Relaxed structures: B2AsSb

Films of B2AsSb with (11-20) faces were cut to different thicknesses. Each has the bulk's composition, and bare surfaces. Indices refer to the conventional cell of the ordered crystal (R3m). On the cubic axes of the simpler crystal in which As and Sb aren't told apart, (11-20) is of the type {110}. The in-plane lattice was held at the bulk's, and all atoms relaxed.

The (11-20) surface of B2AsSb (R3m), 3.6 Å film, relaxed in PBE (VASP):
8
Lattice="6.2039 0.0001 0 -2.0629 5.8427 0 0 0 14.7887" pbc="T T F"
Sb -0.874 5.005 6.196
As 3.269 2.072 6.54
B 2.994 0.144 7.148
B 4.96 3.003 7.159
B 5.991 0.082 7.63
B 1.963 3.066 7.641
As 2.237 4.993 8.249
Sb 0.158 2.084 8.593

The (11-20) surface of B2AsSb (R3m), 5.4 Å film, relaxed in PBE (VASP):
12
Lattice="6.2039 0.0001 0 -2.0629 5.8427 0 0 0 16.5774" pbc="T T F"
Sb -1.004 5.141 6.193
As 3.125 2.135 6.435
B 4.911 3.006 6.839
B 3.013 0.147 7.025
Sb 0.135 2.101 8.289
B 2.289 2.876 8.289
As 2.245 5.004 8.289
B -1.979 5.68 8.289
B 3.013 0.147 9.552
B 4.911 3.006 9.738
As 3.125 2.135 10.142
Sb -1.004 5.141 10.384

The (11-20) surface of B2AsSb (R3m), 7.2 Å film, relaxed in PBE (VASP):
16
Lattice="6.2039 0.0001 0 -2.0629 5.8427 0 0 0 18.3661" pbc="T T F"
Sb -1.026 5.148 6.138
As 3.103 2.164 6.498
B 4.923 3.031 6.848
B 3 0.137 6.987
B 4.144 5.726 8.183
Sb 0.084 2.12 8.31
B 2.219 2.919 8.324
As 2.188 5.048 8.297
B 1.187 5.841 10.042
As 3.22 2.126 10.069
Sb -0.947 5.042 10.056
B 5.175 2.804 10.183
B 1.968 3.058 11.38
B 5.954 0.11 11.518
As 2.072 5.085 11.868
Sb 0.005 2.227 12.228
